Relaxed structures: ZnGeO3

A uniaxial stress strained ZnGeO3 along [010]. Positive strain is tensile. Indices refer to the conventional cell of the ordered crystal (Amm2). The atoms and the rest of the lattice relaxed, so that the only stress is the imposed one.

ZnGeO3 (Amm2), relaxed in r2SCAN+D3(BJ)-ATM:
{"group": "Amm2", "cell": {"a": 3.004, "b": 5.565, "c": 8.426}, "sites": [["Ge", "2b", 0.5, 0, 0.6327], ["O", "2a", 0, 0, 0.7521], ["O", "4e", 0.5, 0.2357, 0.0266], ["Zn", "2a", 0, 0, 0.001]]}

ZnGeO3 (Amm2), +0.8% uniaxial strain along [010], relaxed in r2SCAN:
{"group": "Amm2", "cell": {"a": 3.002, "b": 5.612, "c": 8.442}, "sites": [["Ge", "2b", 0.5, 0, 0.6319], ["O", "2a", 0, 0, 0.7514], ["O", "4e", 0.5, 0.2358, 0.0273], ["Zn", "2a", 0, 0, 0.001]]}

ZnGeO3 (Amm2), +0.8% uniaxial strain along [010], relaxed in PBEsol:
{"group": "Amm2", "cell": {"a": 3.006, "b": 5.605, "c": 8.483}, "sites": [["Ge", "2b", 0.5, 0, 0.6319], ["O", "2a", 0, 0, 0.7526], ["O", "4e", 0.5, 0.2345, 0.0268], ["Zn", "2a", 0, 0, 0.0009]]}

ZnGeO3 (Amm2), +0.8% uniaxial strain along [010], relaxed in r2SCAN+D3(BJ)-ATM:
{"group": "Amm2", "cell": {"a": 3.001, "b": 5.609, "c": 8.384}, "sites": [["Ge", "2b", 0.5, 0, 0.6318], ["O", "2a", 0, 0, 0.7518], ["O", "4e", 0.5, 0.2357, 0.0268], ["Zn", "2a", 0, 0, 0.0018]]}

ZnGeO3 (Amm2), +1.6% uniaxial strain along [010], relaxed in r2SCAN:
{"group": "Amm2", "cell": {"a": 2.999, "b": 5.656, "c": 8.401}, "sites": [["Ge", "2b", 0.5, 0, 0.6309], ["O", "2a", 0, 0, 0.7512], ["O", "4e", 0.5, 0.2358, 0.0276], ["Zn", "2a", 0, 0, 0.0017]]}

ZnGeO3 (Amm2), +1.6% uniaxial strain along [010], relaxed in PBEsol:
{"group": "Amm2", "cell": {"a": 3.003, "b": 5.65, "c": 8.445}, "sites": [["Ge", "2b", 0.5, 0, 0.631], ["O", "2a", 0, 0, 0.7523], ["O", "4e", 0.5, 0.2345, 0.0271], ["Zn", "2a", 0, 0, 0.0016]]}

ZnGeO3 (Amm2), +1.6% uniaxial strain along [010], relaxed in r2SCAN+D3(BJ)-ATM:
{"group": "Amm2", "cell": {"a": 2.998, "b": 5.653, "c": 8.343}, "sites": [["Ge", "2b", 0.5, 0, 0.6308], ["O", "2a", 0, 0, 0.7516], ["O", "4e", 0.5, 0.2357, 0.027], ["Zn", "2a", 0, 0, 0.0026]]}

ZnGeO3 (Amm2), +2.4% uniaxial strain along [010], relaxed in r2SCAN:
{"group": "Amm2", "cell": {"a": 2.996, "b": 5.701, "c": 8.361}, "sites": [["Ge", "2b", 0.5, 0, 0.63], ["O", "2a", 0, 0, 0.751], ["O", "4e", 0.5, 0.2359, 0.0278], ["Zn", "2a", 0, 0, 0.0025]]}

ZnGeO3 (Amm2), +2.4% uniaxial strain along [010], relaxed in PBEsol:
{"group": "Amm2", "cell": {"a": 3.0, "b": 5.694, "c": 8.406}, "sites": [["Ge", "2b", 0.5, 0, 0.63], ["O", "2a", 0, 0, 0.752], ["O", "4e", 0.5, 0.2345, 0.0273], ["Zn", "2a", 0, 0, 0.0024]]}

ZnGeO3 (Amm2), +2.4% uniaxial strain along [010], relaxed in r2SCAN+D3(BJ)-ATM:
{"group": "Amm2", "cell": {"a": 2.995, "b": 5.698, "c": 8.303}, "sites": [["Ge", "2b", 0.5, 0, 0.6298], ["O", "2a", 0, 0, 0.7513], ["O", "4e", 0.5, 0.2357, 0.0272], ["Zn", "2a", 0, 0, 0.0034]]}

ZnGeO3 (Amm2), +2.4% uniaxial strain along [010], other dimensions held, relaxed in r2SCAN:
{"group": "Amm2", "cell": {"a": 3.005, "b": 5.701, "c": 8.482}, "sites": [["Ge", "2b", 0.5, 0, 0.6303], ["O", "2a", 0, 0, 0.7501], ["O", "4e", 0.5, 0.2359, 0.0288], ["Zn", "2a", 0, 0, 0.001]]}

ZnGeO3 (Amm2), +2.4% uniaxial strain along [010], other dimensions held, relaxed in PBEsol:
{"group": "Amm2", "cell": {"a": 3.009, "b": 5.694, "c": 8.523}, "sites": [["Ge", "2b", 0.5, 0, 0.6303], ["O", "2a", 0, 0, 0.7512], ["O", "4e", 0.5, 0.2345, 0.0283], ["Zn", "2a", 0, 0, 0.0009]]}

ZnGeO3 (Amm2), +2.4% uniaxial strain along [010], other dimensions held, relaxed in r2SCAN+D3(BJ)-ATM:
{"group": "Amm2", "cell": {"a": 3.004, "b": 5.698, "c": 8.426}, "sites": [["Ge", "2b", 0.5, 0, 0.6302], ["O", "2a", 0, 0, 0.7505], ["O", "4e", 0.5, 0.2358, 0.0283], ["Zn", "2a", 0, 0, 0.0016]]}
